Relaxed structures: Mg3Y3RhCuZn

Shear strain was applied to Mg3Y3RhCuZn between [1-100] and [11-20]. The strain is the decrease of the right angle between them, in hundredths of a radian. Only the atoms relaxed in the strained cells.

Mg3Y3RhCuZn (P-62c), +1.12% shear strain between [1-100] and [11-20], relaxed in r2SCAN (VASP):
{"group": "Pm", "cell": {"a": 7.446, "b": 7.936, "c": 7.483, "beta": 119.52}, "sites": [["Cu", "2c", 0.3306, 0.25, 0.6616], ["Mg", "1a", 0.0863, 0, 0.4233], ["Mg", "1a", 0.3366, 0, 0.9053], ["Mg", "1a", 0.5692, 0, 0.6558], ["Mg", "1b", 0.0928, 0.5, 0.4175], ["Mg", "1b", 0.3247, 0.5, 0.9002], ["Mg", "1b", 0.5745, 0.5, 0.6672], ["Rh", "1a", 0.6628, 0, 0.3274], ["Rh", "1b", 0.9961, 0.5, 0.9944], ["Y", "2c", 0.3317, 0.2495, 0.2465], ["Y", "2c", 0.7467, 0.2502, 0.0771], ["Y", "2c", 0.9155, 0.2503, 0.6621], ["Zn", "1a", 0.9981, 0, 0.9949], ["Zn", "1b", 0.6648, 0.5, 0.3289]]}

Mg3Y3RhCuZn (P-62c), +1.12% shear strain between [1-100] and [11-20], relaxed in PBEsol (VASP):
{"group": "Pm", "cell": {"a": 7.383, "b": 7.848, "c": 7.419, "beta": 119.52}, "sites": [["Cu", "2c", 0.3304, 0.25, 0.6615], ["Mg", "1a", 0.0844, 0, 0.4216], ["Mg", "1a", 0.3369, 0, 0.9072], ["Mg", "1a", 0.5708, 0, 0.6557], ["Mg", "1b", 0.0912, 0.5, 0.4156], ["Mg", "1b", 0.3246, 0.5, 0.9018], ["Mg", "1b", 0.5763, 0.5, 0.6675], ["Rh", "1a", 0.6627, 0, 0.3273], ["Rh", "1b", 0.9961, 0.5, 0.9944], ["Y", "2c", 0.3317, 0.2495, 0.2469], ["Y", "2c", 0.7463, 0.2503, 0.0767], ["Y", "2c", 0.9159, 0.2503, 0.6621], ["Zn", "1a", 0.9982, 0, 0.9949], ["Zn", "1b", 0.6648, 0.5, 0.3291]]}

Mg3Y3RhCuZn (P-62c), +2.25% shear strain between [1-100] and [11-20], relaxed in r2SCAN (VASP):
{"group": "Pm", "cell": {"a": 7.41, "b": 7.936, "c": 7.483, "beta": 119.03}, "sites": [["Cu", "2c", 0.3304, 0.25, 0.6614], ["Mg", "1a", 0.0857, 0, 0.4232], ["Mg", "1a", 0.3365, 0, 0.9049], ["Mg", "1a", 0.5693, 0, 0.6558], ["Mg", "1b", 0.093, 0.5, 0.4174], ["Mg", "1b", 0.3245, 0.5, 0.9005], ["Mg", "1b", 0.574, 0.5, 0.667], ["Rh", "1a", 0.6614, 0, 0.3264], ["Rh", "1b", 0.9947, 0.5, 0.9938], ["Y", "2c", 0.3326, 0.249, 0.2469], ["Y", "2c", 0.7468, 0.2505, 0.0769], ["Y", "2c", 0.9159, 0.2505, 0.6627], ["Zn", "1a", 0.9987, 0, 0.995], ["Zn", "1b", 0.6656, 0.5, 0.3297]]}

Mg3Y3RhCuZn (P-62c), +2.25% shear strain between [1-100] and [11-20], relaxed in PBEsol (VASP):
{"group": "Pm", "cell": {"a": 7.347, "b": 7.848, "c": 7.42, "beta": 119.03}, "sites": [["Cu", "2c", 0.33, 0.25, 0.6612], ["Mg", "1a", 0.0839, 0, 0.4214], ["Mg", "1a", 0.3369, 0, 0.9068], ["Mg", "1a", 0.5709, 0, 0.6557], ["Mg", "1b", 0.0914, 0.5, 0.4155], ["Mg", "1b", 0.3246, 0.5, 0.9022], ["Mg", "1b", 0.5759, 0.5, 0.6674], ["Rh", "1a", 0.6614, 0, 0.3263], ["Rh", "1b", 0.9947, 0.5, 0.9939], ["Y", "2c", 0.3326, 0.249, 0.2473], ["Y", "2c", 0.7464, 0.2505, 0.0765], ["Y", "2c", 0.9164, 0.2505, 0.6627], ["Zn", "1a", 0.9987, 0, 0.995], ["Zn", "1b", 0.6655, 0.5, 0.3299]]}

Mg3Y3RhCuZn (P-62c), +3.38% shear strain between [1-100] and [11-20], relaxed in r2SCAN (VASP):
{"group": "Pm", "cell": {"a": 7.373, "b": 7.936, "c": 7.484, "beta": 118.54}, "sites": [["Cu", "2c", 0.3302, 0.25, 0.6613], ["Mg", "1a", 0.0851, 0, 0.423], ["Mg", "1a", 0.3364, 0, 0.9045], ["Mg", "1a", 0.5693, 0, 0.6556], ["Mg", "1b", 0.0932, 0.5, 0.4172], ["Mg", "1b", 0.3243, 0.5, 0.9009], ["Mg", "1b", 0.5736, 0.5, 0.6668], ["Rh", "1a", 0.6602, 0, 0.3253], ["Rh", "1b", 0.9933, 0.5, 0.9931], ["Y", "2c", 0.3334, 0.2485, 0.2473], ["Y", "2c", 0.7467, 0.2507, 0.0767], ["Y", "2c", 0.9164, 0.2508, 0.6634], ["Zn", "1a", 0.9993, 0, 0.995], ["Zn", "1b", 0.6665, 0.5, 0.3309]]}

Mg3Y3RhCuZn (P-62c), +3.38% shear strain between [1-100] and [11-20], relaxed in PBEsol (VASP):
{"group": "Pm", "cell": {"a": 7.311, "b": 7.848, "c": 7.42, "beta": 118.54}, "sites": [["Cu", "2c", 0.3296, 0.25, 0.6609], ["Mg", "1a", "1/12", 0, 0.4212], ["Mg", "1a", 0.337, 0, 0.9064], ["Mg", "1a", 0.5711, 0, 0.6556], ["Mg", "1b", 0.0915, 0.5, 0.4152], ["Mg", "1b", 0.3246, 0.5, 0.9026], ["Mg", "1b", 0.5755, 0.5, 0.6672], ["Rh", "1a", 0.6601, 0, 0.3253], ["Rh", "1b", 0.9934, 0.5, 0.9933], ["Y", "2c", 0.3335, 0.2484, 0.2477], ["Y", "2c", 0.7464, 0.2507, 0.0763], ["Y", "2c", 0.9168, 0.2509, 0.6635], ["Zn", "1a", 0.9992, 0, 0.9951], ["Zn", "1b", 0.6663, 0.5, 0.3308]]}
